Relaxed structures: Cu2PS4

In Cu2PS4, one P atom in 8 was replaced by As, Se or Sb. All runs used one cell of 56 atoms, in which the atoms and the lattice relaxed.

Cu2PS4 (I-42m), relaxed in PBEsol:
{"group": "I-42m", "cell": {"a": 5.307, "c": 9.238}, "sites": [["Cu", "4d", 0, 0.5, 0.25], ["P", "2a", 0, 0, 0], ["S", "8i", 0.2347, 0.2347, 0.8828]]}

Cu2PS4 (I-42m), relaxed in HSE06:
{"group": "I-42m", "cell": {"a": 5.679, "c": 8.681}, "sites": [["Cu", "4d", 0, 0.5, 0.25], ["P", "2a", 0, 0, 0], ["S", "8i", 0.2167, 0.2167, 0.8764]]}

Cu2PS4 (I-42m), relaxed in HISS (doubtful: it relaxed to a cell whose proportions differ from the given one's by over 8%):
{"group": "I-42m", "cell": {"a": 5.667, "c": 8.612}, "sites": [["Cu", "4d", 0, 0.5, 0.25], ["P", "2a", 0, 0, 0], ["S", "8i", 0.2156, 0.2156, 0.8763]]}

As substituting for P in Cu2PS4 (I-42m), 1 in 8, relaxed in r2SCAN:
{"group": "I-42m", "cell": {"a": 10.857, "c": 18.45}, "sites": [["As", "2a", 0, 0, 0], ["Cu", "16j", 0.0002, 0.2494, 0.3749], ["Cu", "16j", 0.0013, 0.2525, 0.1262], ["P", "2b", 0, 0, 0.5], ["P", "4c", 0, 0.5, 0], ["P", "8i", 0.2495, 0.2495, 0.7507], ["S", "8i", 0.1137, 0.1137, 0.5594], ["S", "8i", 0.1213, 0.1213, 0.0632], ["S", "8i", 0.1361, 0.1361, 0.3091], ["S", "8i", 0.1363, 0.1363, 0.8104], ["S", "16j", 0.1134, 0.3865, 0.4401], ["S", "16j", 0.1344, 0.3627, 0.6919]]}

As substituting for P in Cu2PS4 (I-42m), 1 in 8, relaxed in PBEsol:
{"group": "I-42m", "cell": {"a": 10.598, "c": 18.609}, "sites": [["As", "2a", 0, 0, 0], ["Cu", "16j", 0.0001, 0.2494, 0.3748], ["Cu", "16j", 0.0011, 0.2526, 0.1261], ["P", "2b", 0, 0, 0.5], ["P", "4c", 0, 0.5, 0], ["P", "8i", 0.2494, 0.2494, 0.7506], ["S", "8i", 0.1174, 0.1174, 0.5586], ["S", "8i", 0.1255, 0.1255, 0.0624], ["S", "8i", 0.1326, 0.1326, 0.8095], ["S", "8i", 0.1326, 0.1326, 0.3083], ["S", "16j", 0.1172, 0.3828, 0.9411], ["S", "16j", 0.1306, 0.3665, 0.6927]]}

As substituting for P in Cu2PS4 (I-42m), 1 in 8, relaxed in HSE06 (doubtful: it relaxed to a cell whose proportions differ from the given one's by over 8%):
{"group": "I-42m", "cell": {"a": 11.35, "c": 17.475}, "sites": [["As", "2a", 0, 0, 0], ["Cu", "16j", 0.0003, 0.2493, 0.3754], ["Cu", "16j", 0.0014, 0.2527, 0.1267], ["P", "2b", 0, 0, 0.5], ["P", "4c", 0, 0.5, 0], ["P", "8i", 0.25, 0.25, 0.7508], ["S", "8i", 0.1084, 0.1084, 0.5615], ["S", "8i", 0.1154, 0.1154, 0.0653], ["S", "8i", 0.1409, 0.1409, 0.3111], ["S", "8i", 0.1421, 0.1421, 0.813], ["S", "16j", 0.1081, 0.3918, 0.4379], ["S", "16j", 0.1396, 0.3571, 0.6896]]}

As substituting for P in Cu2PS4 (I-42m), 1 in 8, relaxed in HISS (doubtful: it relaxed to a cell whose proportions differ from the given one's by over 8%):
{"group": "I-42m", "cell": {"a": 11.323, "c": 17.342}, "sites": [["As", "2a", 0, 0, 0], ["Cu", "16j", 0.0002, 0.2492, 0.3754], ["Cu", "16j", 0.0011, 0.2528, 0.1267], ["P", "2b", 0, 0, 0.5], ["P", "4c", 0, 0.5, 0], ["P", "8i", 0.2496, 0.2496, 0.2508], ["S", "8i", 0.1078, 0.1078, 0.5615], ["S", "8i", 0.1145, 0.1145, 0.0653], ["S", "8i", 0.141, 0.141, 0.3109], ["S", "8i", 0.1431, 0.1431, 0.8132], ["S", "16j", 0.1075, 0.3922, 0.438], ["S", "16j", 0.1403, 0.3566, 0.6895]]}

Se substituting for P in Cu2PS4 (I-42m), 1 in 8, relaxed in r2SCAN:
{"group": "I-42m", "cell": {"a": 10.863, "c": 18.464}, "sites": [["Cu", "16j", 0.0009, 0.2493, 0.3751], ["Cu", "16j", 0.0026, 0.2533, 0.1265], ["P", "2b", 0, 0, 0.5], ["P", "4c", 0, 0.5, 0], ["P", "8i", 0.2489, 0.2489, 0.7506], ["S", "8i", 0.1132, 0.1132, 0.5598], ["S", "8i", 0.123, 0.123, 0.0655], ["S", "8i", 0.1359, 0.1359, 0.8097], ["S", "8i", 0.1367, 0.1367, 0.309], ["S", "16j", 0.1134, 0.3862, 0.9404], ["S", "16j", 0.1339, 0.3624, 0.6917], ["Se", "2a", 0, 0, 0]]}

Se substituting for P in Cu2PS4 (I-42m), 1 in 8, relaxed in PBEsol:
{"group": "I-42m", "cell": {"a": 10.629, "c": 18.549}, "sites": [["Cu", "16j", 0.0009, 0.2492, 0.3749], ["Cu", "16j", 0.0021, 0.2531, 0.1262], ["P", "2b", 0, 0, 0.5], ["P", "4c", 0, 0.5, 0], ["P", "8i", 0.2489, 0.2489, 0.7506], ["S", "8i", 0.1167, 0.1167, 0.5591], ["S", "8i", 0.1275, 0.1275, 0.0644], ["S", "8i", 0.1324, 0.1324, 0.8091], ["S", "8i", 0.1331, 0.1331, 0.3081], ["S", "16j", 0.117, 0.3827, 0.9412], ["S", "16j", 0.1304, 0.3659, 0.6925], ["Se", "2a", 0, 0, 0]]}

Se substituting for P in Cu2PS4 (I-42m), 1 in 8, relaxed in HSE06 (doubtful: it relaxed to a cell whose proportions differ from the given one's by over 8%):
{"group": "I-42m", "cell": {"a": 11.31, "c": 17.632}, "sites": [["Cu", "16j", 0.0005, 0.2523, 0.1275], ["Cu", "16j", 0.0008, 0.25, 0.3756], ["P", "2b", 0, 0, 0.5], ["P", "4c", 0, 0.5, 0], ["P", "8i", 0.2487, 0.2487, 0.7502], ["S", "8i", 0.1084, 0.1084, 0.5617], ["S", "8i", 0.1158, 0.1158, 0.0652], ["S", "8i", 0.14, 0.14, 0.8106], ["S", "8i", 0.1429, 0.1429, 0.312], ["S", "16j", 0.1083, 0.391, 0.9387], ["S", "16j", 0.1401, 0.358, 0.6891], ["Se", "2a", 0, 0, 0]]}

Se substituting for P in Cu2PS4 (I-42m), 1 in 8, relaxed in HISS (doubtful: it relaxed to a cell whose proportions differ from the given one's by over 8%):
{"group": "I-42m", "cell": {"a": 11.286, "c": 17.489}, "sites": [["Cu", "16j", 0.0001, 0.2518, 0.8723], ["Cu", "16j", 0.0009, 0.2502, 0.3754], ["P", "2b", 0, 0, 0.5], ["P", "4c", 0, 0.5, 0], ["P", "8i", 0.2483, 0.2483, 0.75], ["S", "8i", 0.1078, 0.1078, 0.5618], ["S", "8i", 0.115, 0.115, 0.064], ["S", "8i", 0.1398, 0.1398, 0.81], ["S", "8i", 0.1443, 0.1443, 0.3125], ["S", "16j", 0.1076, 0.3914, 0.9387], ["S", "16j", 0.1408, 0.3577, 0.6891], ["Se", "2a", 0, 0, 0]]}

Sb substituting for P in Cu2PS4 (I-42m), 1 in 8, relaxed in r2SCAN:
{"group": "I-42m", "cell": {"a": 10.821, "c": 18.681}, "sites": [["Cu", "16j", 0.0005, 0.2486, 0.3747], ["Cu", "16j", 0.0025, 0.2567, 0.1281], ["P", "2b", 0, 0, 0.5], ["P", "4c", 0, 0.5, 0], ["P", "8i", 0.2483, 0.2483, 0.7516], ["S", "8i", 0.1138, 0.1138, 0.5592], ["S", "8i", 0.1311, 0.1311, 0.0672], ["S", "8i", 0.1357, 0.1357, 0.8115], ["S", "8i", 0.1363, 0.1363, 0.3086], ["S", "16j", 0.1133, 0.3867, 0.4399], ["S", "16j", 0.1313, 0.3613, 0.6939], ["Sb", "2a", 0, 0, 0]]}

Sb substituting for P in Cu2PS4 (I-42m), 1 in 8, relaxed in PBEsol:
{"group": "I-42m", "cell": {"a": 10.579, "c": 18.78}, "sites": [["Cu", "16j", 0.0003, 0.2487, 0.3747], ["Cu", "16j", 0.0021, 0.2565, 0.1278], ["P", "2b", 0, 0, 0.5], ["P", "4c", 0, 0.5, 0], ["P", "8i", 0.2483, 0.2483, 0.7515], ["S", "8i", 0.1174, 0.1174, 0.5585], ["S", "8i", 0.1321, 0.1321, 0.8107], ["S", "8i", 0.133, 0.133, 0.3081], ["S", "8i", 0.1356, 0.1356, 0.0662], ["S", "16j", 0.1169, 0.383, 0.9407], ["S", "16j", 0.1279, 0.3652, 0.6946], ["Sb", "2a", 0, 0, 0]]}

Sb substituting for P in Cu2PS4 (I-42m), 1 in 8, relaxed in HSE06 (doubtful: it relaxed to a cell whose proportions differ from the given one's by over 8%):
{"group": "I-42m", "cell": {"a": 11.334, "c": 17.657}, "sites": [["Cu", "16j", 0.0011, 0.2483, 0.3759], ["Cu", "16j", 0.0032, 0.2572, 0.1297], ["P", "2b", 0, 0, 0.5], ["P", "4c", 0, 0.5, 0], ["P", "8i", 0.2491, 0.2491, 0.7521], ["S", "8i", 0.1083, 0.1083, 0.5613], ["S", "8i", 0.1243, 0.1243, 0.0701], ["S", "8i", 0.1407, 0.1407, 0.3103], ["S", "8i", 0.1418, 0.1418, 0.8146], ["S", "16j", 0.1078, 0.3921, 0.9377], ["S", "16j", 0.1362, 0.3549, 0.6918], ["Sb", "2a", 0, 0, 0]]}

Sb substituting for P in Cu2PS4 (I-42m), 1 in 8, relaxed in HISS (doubtful: it relaxed to a cell whose proportions differ from the given one's by over 8%):
{"group": "I-42m", "cell": {"a": 11.302, "c": 17.537}, "sites": [["Cu", "16j", 0.0009, 0.2482, 0.3759], ["Cu", "16j", 0.003, 0.2573, 0.1296], ["P", "2b", 0, 0, 0.5], ["P", "4c", 0, 0.5, 0], ["P", "8i", 0.2498, 0.2498, 0.752], ["S", "8i", 0.1078, 0.1078, 0.5611], ["S", "8i", 0.1234, 0.1234, 0.0701], ["S", "8i", 0.1406, 0.1406, 0.3099], ["S", "8i", 0.1429, 0.1429, 0.8146], ["S", "16j", 0.1073, 0.3925, 0.4378], ["S", "16j", 0.1369, 0.3546, 0.6919], ["Sb", "2a", 0, 0, 0]]}
